Relaxed structures: InAl7N2P6

A uniaxial stress strained InAl7N2P6 along [010]. Positive strain is tensile. Indices refer to the conventional cell of the ordered crystal (Pmm2). The atoms and the rest of the lattice relaxed, so that the only stress is the imposed one.

InAl7N2P6 (Pmm2), relaxed in r2SCAN (VASP):
{"group": "Pmm2", "cell": {"a": 3.708, "b": 7.456, "c": 10.458}, "sites": [["Al", "1c", 0.5, 0, 0.7722], ["Al", "1d", 0.5, 0.5, 0.2723], ["Al", "1d", 0.5, 0.5, 0.7497], ["Al", "2g", 0, 0.221, 0.9823], ["Al", "2g", 0, 0.2852, 0.4903], ["In", "1c", 0.5, 0, 0.2494], ["N", "1a", 0, 0, 0.8769], ["N", "1b", 0, 0.5, 0.3785], ["P", "1a", 0, 0, 0.3988], ["P", "1b", 0, 0.5, 0.8763], ["P", "2h", 0.5, 0.2496, 0.6252], ["P", "2h", 0.5, 0.2657, 0.1152]]}

InAl7N2P6 (Pmm2), relaxed in r2SCAN-L (VASP):
{"group": "Pmm2", "cell": {"a": 3.701, "b": 7.437, "c": 10.455}, "sites": [["Al", "1c", 0.5, 0, 0.7723], ["Al", "1d", 0.5, 0.5, 0.2725], ["Al", "1d", 0.5, 0.5, 0.7495], ["Al", "2g", 0, 0.2219, 0.9824], ["Al", "2g", 0, 0.2847, 0.4909], ["In", "1c", 0.5, 0, 0.2487], ["N", "1a", 0, 0, 0.8771], ["N", "1b", 0, 0.5, 0.3787], ["P", "1a", 0, 0, 0.3989], ["P", "1b", 0, 0.5, 0.8756], ["P", "2h", 0.5, 0.2495, 0.6253], ["P", "2h", 0.5, 0.2668, 0.1147]]}

InAl7N2P6 (Pmm2), -2.4% uniaxial strain along [010], relaxed in r2SCAN (VASP):
{"group": "Pmm2", "cell": {"a": 3.707, "b": 7.277, "c": 10.6}, "sites": [["Al", "1c", 0.5, 0, 0.774], ["Al", "1d", 0.5, 0.5, 0.2739], ["Al", "1d", 0.5, 0.5, 0.749], ["Al", "2g", 0, 0.2219, 0.9836], ["Al", "2g", 0, 0.2845, 0.4916], ["In", "1c", 0.5, 0, 0.2488], ["N", "1a", 0, 0, 0.8777], ["N", "1b", 0, 0.5, 0.3791], ["P", "1a", 0, 0, 0.3955], ["P", "1b", 0, 0.5, 0.8738], ["P", "2h", 0.5, 0.2473, 0.6245], ["P", "2h", 0.5, 0.2683, 0.1144]]}

InAl7N2P6 (Pmm2), -2.4% uniaxial strain along [010], relaxed in PBEsol (VASP):
{"group": "Pmm2", "cell": {"a": 3.685, "b": 7.291, "c": 10.601}, "sites": [["Al", "1c", 0.5, 0, 0.7766], ["Al", "1d", 0.5, 0.5, 0.2771], ["Al", "1d", 0.5, 0.5, 0.7476], ["Al", "2g", 0, 0.2214, 0.9831], ["Al", "2g", 0, 0.2857, 0.491], ["In", "1c", 0.5, 0, 0.2459], ["N", "1a", 0, 0, 0.8772], ["N", "1b", 0, 0.5, 0.3785], ["P", "1a", 0, 0, 0.3958], ["P", "1b", 0, 0.5, 0.8744], ["P", "2h", 0.5, 0.2449, 0.6244], ["P", "2h", 0.5, 0.2713, 0.1149]]}

InAl7N2P6 (Pmm2), -2.4% uniaxial strain along [010], relaxed in r2SCAN-L (VASP):
{"group": "Pmm2", "cell": {"a": 3.701, "b": 7.258, "c": 10.591}, "sites": [["Al", "1c", 0.5, 0, 0.7738], ["Al", "1d", 0.5, 0.5, 0.2738], ["Al", "1d", 0.5, 0.5, 0.7493], ["Al", "2g", 0, 0.222, 0.9835], ["Al", "2g", 0, 0.2838, 0.4921], ["In", "1c", 0.5, 0, 0.2485], ["N", "1a", 0, 0, 0.8774], ["N", "1b", 0, 0.5, 0.3793], ["P", "1a", 0, 0, 0.3959], ["P", "1b", 0, 0.5, 0.8736], ["P", "2h", 0.5, 0.2474, 0.6247], ["P", "2h", 0.5, 0.269, 0.1139]]}

InAl7N2P6 (Pmm2), -1.2% uniaxial strain along [010], relaxed in r2SCAN (VASP):
{"group": "Pmm2", "cell": {"a": 3.708, "b": 7.367, "c": 10.53}, "sites": [["Al", "1c", 0.5, 0, 0.773], ["Al", "1d", 0.5, 0.5, 0.273], ["Al", "1d", 0.5, 0.5, 0.7494], ["Al", "2g", 0, 0.2214, 0.983], ["Al", "2g", 0, 0.2849, 0.491], ["In", "1c", 0.5, 0, 0.2491], ["N", "1a", 0, 0, 0.8773], ["N", "1b", 0, 0.5, 0.3788], ["P", "1a", 0, 0, 0.3971], ["P", "1b", 0, 0.5, 0.875], ["P", "2h", 0.5, 0.2485, 0.6248], ["P", "2h", 0.5, 0.2669, 0.1148]]}

InAl7N2P6 (Pmm2), -1.2% uniaxial strain along [010], relaxed in PBEsol (VASP):
{"group": "Pmm2", "cell": {"a": 3.683, "b": 7.381, "c": 10.528}, "sites": [["Al", "1c", 0.5, 0, 0.7756], ["Al", "1d", 0.5, 0.5, 0.2761], ["Al", "1d", 0.5, 0.5, 0.7481], ["Al", "2g", 0, 0.2207, 0.9823], ["Al", "2g", 0, 0.2864, 0.4902], ["In", "1c", 0.5, 0, 0.2464], ["N", "1a", 0, 0, 0.8767], ["N", "1b", 0, 0.5, 0.378], ["P", "1a", 0, 0, 0.398], ["P", "1b", 0, 0.5, 0.876], ["P", "2h", 0.5, 0.2463, 0.6248], ["P", "2h", 0.5, 0.2696, 0.1154]]}

InAl7N2P6 (Pmm2), -1.2% uniaxial strain along [010], relaxed in r2SCAN-L (VASP):
{"group": "Pmm2", "cell": {"a": 3.701, "b": 7.347, "c": 10.525}, "sites": [["Al", "1c", 0.5, 0, 0.7731], ["Al", "1d", 0.5, 0.5, 0.2731], ["Al", "1d", 0.5, 0.5, 0.7492], ["Al", "2g", 0, 0.2225, 0.9831], ["Al", "2g", 0, 0.2845, 0.4914], ["In", "1c", 0.5, 0, 0.2486], ["N", "1a", 0, 0, 0.8775], ["N", "1b", 0, 0.5, 0.3789], ["P", "1a", 0, 0, 0.3974], ["P", "1b", 0, 0.5, 0.8744], ["P", "2h", 0.5, 0.2484, 0.625], ["P", "2h", 0.5, 0.268, 0.1144]]}

InAl7N2P6 (Pmm2), +1.2% uniaxial strain along [010], relaxed in r2SCAN (VASP):
{"group": "Pmm2", "cell": {"a": 3.71, "b": 7.546, "c": 10.382}, "sites": [["Al", "1c", 0.5, 0, 0.7712], ["Al", "1d", 0.5, 0.5, 0.2713], ["Al", "1d", 0.5, 0.5, 0.7502], ["Al", "2g", 0, 0.2205, 0.9816], ["Al", "2g", 0, 0.2857, 0.4896], ["In", "1c", 0.5, 0, 0.25], ["N", "1a", 0, 0, 0.8764], ["N", "1b", 0, 0.5, 0.3779], ["P", "1a", 0, 0, 0.4007], ["P", "1b", 0, 0.5, 0.8777], ["P", "2h", 0.5, 0.2509, 0.6254], ["P", "2h", 0.5, 0.2642, 0.1155]]}

InAl7N2P6 (Pmm2), +1.2% uniaxial strain along [010], relaxed in PBEsol (VASP):
{"group": "Pmm2", "cell": {"a": 3.682, "b": 7.56, "c": 10.374}, "sites": [["Al", "1c", 0.5, 0, 0.7736], ["Al", "1d", 0.5, 0.5, 0.274], ["Al", "1d", 0.5, 0.5, 0.7491], ["Al", "2g", 0, 0.2196, 0.9807], ["Al", "2g", 0, 0.2876, 0.4885], ["In", "1c", 0.5, 0, 0.2477], ["N", "1a", 0, 0, 0.8755], ["N", "1b", 0, 0.5, 0.3768], ["P", "1a", 0, 0, 0.4027], ["P", "1b", 0, 0.5, 0.8791], ["P", "2h", 0.5, 0.249, 0.6254], ["P", "2h", 0.5, 0.2662, 0.1162]]}

InAl7N2P6 (Pmm2), +1.2% uniaxial strain along [010], relaxed in r2SCAN-L (VASP):
{"group": "Pmm2", "cell": {"a": 3.703, "b": 7.526, "c": 10.383}, "sites": [["Al", "1c", 0.5, 0, 0.7716], ["Al", "1d", 0.5, 0.5, 0.2719], ["Al", "1d", 0.5, 0.5, 0.7497], ["Al", "2g", 0, 0.2214, 0.9818], ["Al", "2g", 0, 0.285, 0.4904], ["In", "1c", 0.5, 0, 0.249], ["N", "1a", 0, 0, 0.8766], ["N", "1b", 0, 0.5, 0.3784], ["P", "1a", 0, 0, 0.4005], ["P", "1b", 0, 0.5, 0.8767], ["P", "2h", 0.5, 0.2505, 0.6257], ["P", "2h", 0.5, 0.2656, 0.115]]}

InAl7N2P6 (Pmm2), +2.4% uniaxial strain along [010], relaxed in r2SCAN (VASP):
{"group": "Pmm2", "cell": {"a": 3.711, "b": 7.635, "c": 10.304}, "sites": [["Al", "1c", 0.5, 0, 0.7703], ["Al", "1d", 0.5, 0.5, 0.2704], ["Al", "1d", 0.5, 0.5, 0.7506], ["Al", "2g", 0, 0.2199, 0.981], ["Al", "2g", 0, 0.2862, 0.4889], ["In", "1c", 0.5, 0, 0.2507], ["N", "1a", 0, 0, 0.8757], ["N", "1b", 0, 0.5, 0.3774], ["P", "1a", 0, 0, 0.4028], ["P", "1b", 0, 0.5, 0.8792], ["P", "2h", 0.5, 0.252, 0.6257], ["P", "2h", 0.5, 0.2628, 0.1159]]}

InAl7N2P6 (Pmm2), +2.4% uniaxial strain along [010], relaxed in PBEsol (VASP):
{"group": "Pmm2", "cell": {"a": 3.682, "b": 7.65, "c": 10.287}, "sites": [["Al", "1c", 0.5, 0, 0.7723], ["Al", "1d", 0.5, 0.5, 0.2728], ["Al", "1d", 0.5, 0.5, 0.7498], ["Al", "2g", 0, 0.2188, 0.9798], ["Al", "2g", 0, 0.2883, 0.4876], ["In", "1c", 0.5, 0, 0.2488], ["N", "1a", 0, 0, 0.8747], ["N", "1b", 0, 0.5, 0.3761], ["P", "1a", 0, 0, 0.4053], ["P", "1b", 0, 0.5, 0.881], ["P", "2h", 0.5, 0.2504, 0.6257], ["P", "2h", 0.5, 0.2643, 0.1165]]}

InAl7N2P6 (Pmm2), +2.4% uniaxial strain along [010], relaxed in r2SCAN-L (VASP):
{"group": "Pmm2", "cell": {"a": 3.704, "b": 7.615, "c": 10.301}, "sites": [["Al", "1c", 0.5, 0, 0.7703], ["Al", "1d", 0.5, 0.5, 0.2706], ["Al", "1d", 0.5, 0.5, 0.7503], ["Al", "2g", 0, 0.2207, 0.9809], ["Al", "2g", 0, 0.286, 0.4897], ["In", "1c", 0.5, 0, 0.2503], ["N", "1a", 0, 0, 0.8757], ["N", "1b", 0, 0.5, 0.3776], ["P", "1a", 0, 0, 0.4032], ["P", "1b", 0, 0.5, 0.8783], ["P", "2h", 0.5, 0.252, 0.6259], ["P", "2h", 0.5, 0.2637, 0.1154]]}

InAl7N2P6 (Pmm2), +2.4% uniaxial strain along [010], other dimensions held, relaxed in r2SCAN (VASP):
{"group": "Pmm2", "cell": {"a": 3.709, "b": 7.635, "c": 10.458}, "sites": [["Al", "1c", 0.5, 0, 0.7707], ["Al", "1d", 0.5, 0.5, 0.2707], ["Al", "1d", 0.5, 0.5, 0.7499], ["Al", "2g", 0, 0.2206, 0.9814], ["Al", "2g", 0, 0.2854, 0.4894], ["In", "1c", 0.5, 0, 0.2497], ["N", "1a", 0, 0, 0.8766], ["N", "1b", 0, 0.5, 0.3782], ["P", "1a", 0, 0, 0.4008], ["P", "1b", 0, 0.5, 0.878], ["P", "2h", 0.5, 0.2518, 0.6258], ["P", "2h", 0.5, 0.2632, 0.1161]]}

InAl7N2P6 (Pmm2), +2.4% uniaxial strain along [010], other dimensions held, relaxed in PBEsol (VASP):
{"group": "Pmm2", "cell": {"a": 3.681, "b": 7.65, "c": 10.455}, "sites": [["Al", "1c", 0.5, 0, 0.7729], ["Al", "1d", 0.5, 0.5, 0.2732], ["Al", "1d", 0.5, 0.5, 0.7489], ["Al", "2g", 0, 0.2197, 0.9804], ["Al", "2g", 0, 0.2873, 0.4882], ["In", "1c", 0.5, 0, 0.2475], ["N", "1a", 0, 0, 0.8758], ["N", "1b", 0, 0.5, 0.3772], ["P", "1a", 0, 0, 0.4028], ["P", "1b", 0, 0.5, 0.8795], ["P", "2h", 0.5, 0.2501, 0.6258], ["P", "2h", 0.5, 0.2649, 0.1167]]}

InAl7N2P6 (Pmm2), +2.4% uniaxial strain along [010], other dimensions held, relaxed in r2SCAN-L (VASP):
{"group": "Pmm2", "cell": {"a": 3.701, "b": 7.615, "c": 10.455}, "sites": [["Al", "1c", 0.5, 0, 0.7711], ["Al", "1d", 0.5, 0.5, 0.2714], ["Al", "1d", 0.5, 0.5, 0.7495], ["Al", "2g", 0, 0.2215, 0.9815], ["Al", "2g", 0, 0.2846, 0.4902], ["In", "1c", 0.5, 0, 0.2485], ["N", "1a", 0, 0, 0.8767], ["N", "1b", 0, 0.5, 0.3787], ["P", "1a", 0, 0, 0.4006], ["P", "1b", 0, 0.5, 0.8771], ["P", "2h", 0.5, 0.2514, 0.6261], ["P", "2h", 0.5, 0.2646, 0.1155]]}
